Relaxed structures: AuGa2

In AuGa2, every Ga atom was replaced by Al, Ge or In. Each began in the structure of AuGa2, and the atoms and the lattice relaxed within its symmetry.

AuGa2 (Fm-3m), relaxed in MS2 (GPAW):
{"group": "Fm-3m", "cell": {"a": 6.075}, "sites": [["Au", "4a", 0, 0, 0], ["Ga", "8c", 0.25, 0.25, 0.25]]}

AuAl2 (Fm-3m), relaxed in PBE (CP2K):
{"group": "Fm-3m", "cell": {"a": 6.046}, "sites": [["Al", "8c", 0.25, 0.25, 0.25], ["Au", "4a", 0, 0, 0]]}

AuGe2 (Fm-3m), relaxed in MS2 (GPAW):
{"group": "Fm-3m", "cell": {"a": 6.19}, "sites": [["Au", "4a", 0, 0, 0], ["Ge", "8c", 0.25, 0.25, 0.25]]}

AuGe2 (Fm-3m), relaxed in PBE (CP2K):
{"group": "Fm-3m", "cell": {"a": 6.303}, "sites": [["Au", "4a", 0, 0, 0], ["Ge", "8c", 0.25, 0.25, 0.25]]}

AuIn2 (Fm-3m), relaxed in MS2 (GPAW):
{"group": "Fm-3m", "cell": {"a": 6.5}, "sites": [["Au", "4a", 0, 0, 0], ["In", "8c", 0.25, 0.25, 0.25]]}

AuAl2 (Fm-3m), held on the lattice of AuGa2, relaxed in MS2 (GPAW):
{"group": "Fm-3m", "cell": {"a": 6.075}, "sites": [["Al", "8c", 0.25, 0.25, 0.25], ["Au", "4a", 0, 0, 0]]}
